Relaxed structures: YHBrI

One point defect at a time was put into YHBrI: Br vacancy; Y vacancy (site 1 of 2); I vacancy. The perfect cell has 32 atoms. Its lattice was held, and the atoms relaxed.

YHBrI (P-6m2), relaxed in rev-vdW-DF2 (VASP):
{"group": "P-6m2", "cell": {"a": 3.895, "c": 14.674}, "sites": [["Br", "2i", "2/3", "1/3", 0.1287], ["H", "1c", "1/3", "2/3", 0], ["H", "1f", "2/3", "1/3", 0.5], ["I", "2h", "1/3", "2/3", 0.3544], ["Y", "1a", 0, 0, 0], ["Y", "1b", 0, 0, 0.5]]}

A neutral Br vacancy in YHBrI (P-6m2), 32-atom cell, spin-polarized, relaxed in rev-vdW-DF2 (VASP):
{"group": "P3m1", "cell": {"a": 7.79, "c": 14.674}, "sites": [["Br", "1b", "1/3", "2/3", 0.8696], ["Br", "3d", 0.3269, 0.1635, 0.8722], ["Br", "3d", 0.3372, 0.1686, 0.1294], ["H", "1b", "1/3", "2/3", 0.4986], ["H", "1c", "2/3", "1/3", 0.9978], ["H", "3d", 0.1721, 0.3443, 0.0081], ["H", "3d", 0.3331, 0.1666, 0.4985], ["I", "1c", "2/3", "1/3", 0.3536], ["I", "1c", "2/3", "1/3", 0.6447], ["I", "3d", 0.1665, 0.3331, 0.6441], ["I", "3d", 0.1671, 0.3342, 0.3525], ["Y", "1a", 0, 0, 0.0037], ["Y", "1a", 0, 0, 0.4982], ["Y", "3d", 0.0001, 0.5001, 0.4987], ["Y", "3d", 0.5003, 0.0007, 0.9981]]}

A neutral Y vacancy (site 1 of 2) in YHBrI (P-6m2), 32-atom cell, spin-polarized, relaxed in rev-vdW-DF2 (VASP):
31
Lattice="7.7896 0 0 -3.8948 6.746 0 0 0 14.6738" pbc="T T T"
H 3.816 2.394 0.028
Y 5.688 3.494 0.119
H -1.733 5.636 0.102
Y 3.92 0.161 0.168
Y 2.08 3.636 0.23
H 1.814 5.743 0.239
Br 1.758 1.249 1.723
Br 5.74 1.308 1.984
Br -0.045 4.447 1.993
Br 3.914 4.635 2.026
I -0.06 2.303 5.232
I 3.824 2.308 5.23
I -2.008 5.689 5.232
I 1.884 5.685 5.235
Y 3.832 0.062 7.375
Y 7.724 0.058 7.376
H 1.881 1.184 7.38
H 5.779 1.185 7.375
Y 1.883 3.434 7.376
Y 5.777 3.43 7.362
H -0.064 4.557 7.374
H 3.831 4.558 7.374
I -0.07 2.31 9.517
I 3.837 2.315 9.516
I -2.007 5.668 9.51
I 1.882 5.684 9.528
Br 1.971 1.086 12.677
Br 5.761 1.277 12.937
Br 3.888 4.708 12.908
H 0.94 0.043 12.989
Br 0.057 4.363 12.994

A neutral I vacancy in YHBrI (P-6m2), 32-atom cell, spin-polarized, relaxed in rev-vdW-DF2 (VASP):
{"group": "P3m1", "cell": {"a": 7.79, "c": 14.674}, "sites": [["Br", "1c", "2/3", "1/3", 0.1291], ["Br", "1c", "2/3", "1/3", 0.8719], ["Br", "3d", 0.1659, 0.3317, 0.1299], ["Br", "3d", 0.1671, 0.3341, 0.8723], ["H", "1a", 0, 0, 0.0004], ["H", "1c", "2/3", "1/3", 0.5001], ["H", "3d", 0.0002, 0.5001, 0.0011], ["H", "3d", 0.1629, 0.3257, 0.4947], ["I", "1a", 0, 0, 0.6484], ["I", "3d", 0.0016, 0.5008, 0.6449], ["I", "3d", 0.5004, 0.0008, 0.3535], ["Y", "1b", "1/3", "2/3", 0.0016], ["Y", "1b", "1/3", "2/3", 0.4984], ["Y", "3d", 0.3315, 0.1657, 0.5015], ["Y", "3d", 0.3332, 0.1666, 0.0008]]}
